Relaxed structures: Sc2Zr2Ag

One point defect at a time was put into Sc2Zr2Ag: Zr vacancy; Sc-on-Zr antisite; Ag vacancy. The perfect cell has 25 atoms. Its lattice was held, and the atoms relaxed.

Sc2Zr2Ag (I4/mmm), relaxed in r2SCAN+D3(BJ)-ATM:
{"group": "I4/mmm", "cell": {"a": 3.202, "c": 21.276}, "sites": [["Ag", "2a", 0, 0, 0], ["Sc", "4e", 0, 0, 0.4093], ["Zr", "4e", 0, 0, 0.1969]]}

A neutral Zr vacancy in Sc2Zr2Ag (I4/mmm), 25-atom cell, relaxed in r2SCAN:
{"group": "I4", "cell": {"a": 7.19, "c": 21.374}, "sites": [["Ag", "2a", 0, 0, 0.8004], ["Ag", "8c", 0.0999, 0.3016, 0.3008], ["Sc", "2a", 0, 0, 0.2108], ["Sc", "2a", 0, 0, 0.3921], ["Sc", "8c", 0.0994, 0.3008, 0.7077], ["Sc", "8c", 0.1047, 0.3055, 0.8904], ["Zr", "2a", 0, 0, 0.6048], ["Zr", "8c", 0.095, 0.2909, 0.4981], ["Zr", "8c", 0.1006, 0.3064, 0.1017]]}

A neutral Zr vacancy in Sc2Zr2Ag (I4/mmm), 25-atom cell, relaxed in PBEsol:
{"group": "I4", "cell": {"a": 7.101, "c": 21.023}, "sites": [["Ag", "2a", 0, 0, 0.7993], ["Ag", "8c", 0.1, 0.3016, 0.3011], ["Sc", "2a", 0, 0, 0.2091], ["Sc", "2a", 0, 0, 0.3921], ["Sc", "8c", 0.1002, 0.3012, 0.7072], ["Sc", "8c", 0.102, 0.3036, 0.8919], ["Zr", "2a", 0, 0, 0.6047], ["Zr", "8c", 0.0956, 0.292, 0.4981], ["Zr", "8c", 0.0994, 0.3035, 0.1011]]}

A neutral Zr vacancy in Sc2Zr2Ag (I4/mmm), 25-atom cell, relaxed in r2SCAN+D3(BJ)-ATM:
{"group": "I4", "cell": {"a": 7.16, "c": 21.276}, "sites": [["Ag", "2a", 0, 0, 0.8001], ["Ag", "8c", 0.1, 0.3016, 0.3009], ["Sc", "2a", 0, 0, 0.2107], ["Sc", "2a", 0, 0, 0.392], ["Sc", "8c", 0.0996, 0.3009, 0.7078], ["Sc", "8c", 0.1041, 0.3048, 0.8905], ["Zr", "2a", 0, 0, 0.6049], ["Zr", "8c", 0.0959, 0.2916, 0.498], ["Zr", "8c", 0.1002, 0.3056, 0.1016]]}

A neutral Sc-on-Zr antisite in Sc2Zr2Ag (I4/mmm), 25-atom cell, relaxed in r2SCAN:
{"group": "I4", "cell": {"a": 7.19, "c": 21.374}, "sites": [["Ag", "2a", 0, 0, 0.7998], ["Ag", "8c", 0.1003, 0.3, 0.2996], ["Sc", "2a", 0, 0, 0.2094], ["Sc", "2a", 0, 0, 0.391], ["Sc", "2a", 0, 0, 0.9999], ["Sc", "8c", 0.0996, 0.3, 0.7092], ["Sc", "8c", 0.1021, 0.3023, 0.8895], ["Zr", "2a", 0, 0, 0.6031], ["Zr", "8c", 0.0967, 0.2963, 0.4973], ["Zr", "8c", 0.1011, 0.302, 0.1036]]}

A neutral Sc-on-Zr antisite in Sc2Zr2Ag (I4/mmm), 25-atom cell, relaxed in PBEsol:
{"group": "I4", "cell": {"a": 7.101, "c": 21.023}, "sites": [["Ag", "2a", 0, 0, 0.7998], ["Ag", "8c", 0.1003, 0.2999, 0.2997], ["Sc", "2a", 0, 0, 0.2083], ["Sc", "2a", 0, 0, 0.3914], ["Sc", "2a", 0, 0, 0.9995], ["Sc", "8c", 0.0999, 0.3, 0.7084], ["Sc", "8c", 0.1009, 0.3019, 0.8906], ["Zr", "2a", 0, 0, 0.6031], ["Zr", "8c", 0.0978, 0.2973, 0.4976], ["Zr", "8c", 0.101, 0.3013, 0.1032]]}

A neutral Sc-on-Zr antisite in Sc2Zr2Ag (I4/mmm), 25-atom cell, relaxed in r2SCAN+D3(BJ)-ATM:
{"group": "I4", "cell": {"a": 7.16, "c": 21.276}, "sites": [["Ag", "2a", 0, 0, 0.7998], ["Ag", "8c", 0.1003, 0.3, 0.2996], ["Sc", "2a", 0, 0, 0.2094], ["Sc", "2a", 0, 0, 0.3909], ["Sc", "2a", 0, 0, 0.9997], ["Sc", "8c", 0.0997, 0.3, 0.7092], ["Sc", "8c", 0.1018, 0.3021, 0.8895], ["Zr", "2a", 0, 0, 0.6033], ["Zr", "8c", 0.0971, 0.2967, 0.4972], ["Zr", "8c", 0.101, 0.3018, 0.1036]]}

A neutral Ag vacancy in Sc2Zr2Ag (I4/mmm), 25-atom cell, relaxed in r2SCAN:
{"group": "I4/m", "cell": {"a": 7.19, "c": 21.374}, "sites": [["Ag", "8h", 0.092, 0.2948, 0.5], ["Sc", "4e", 0, 0, 0.4071], ["Sc", "16i", 0.0978, 0.2992, 0.0883], ["Zr", "4e", 0, 0, 0.198], ["Zr", "16i", 0.1034, 0.3029, 0.3041]]}

A neutral Ag vacancy in Sc2Zr2Ag (I4/mmm), 25-atom cell, relaxed in PBEsol:
{"group": "I4/m", "cell": {"a": 7.101, "c": 21.023}, "sites": [["Ag", "8h", 0.0907, 0.2947, 0.5], ["Sc", "4e", 0, 0, 0.4064], ["Sc", "16i", 0.0975, 0.2982, 0.0891], ["Zr", "4e", 0, 0, 0.1984], ["Zr", "16i", 0.103, 0.3027, 0.3037]]}

A neutral Ag vacancy in Sc2Zr2Ag (I4/mmm), 25-atom cell, relaxed in r2SCAN+D3(BJ)-ATM:
{"group": "I4/m", "cell": {"a": 7.16, "c": 21.276}, "sites": [["Ag", "8h", 0.092, 0.2946, 0.5], ["Sc", "4e", 0, 0, 0.4071], ["Sc", "16i", 0.0974, 0.2985, 0.088], ["Zr", "4e", 0, 0, 0.1981], ["Zr", "16i", 0.1034, 0.3028, 0.3042]]}
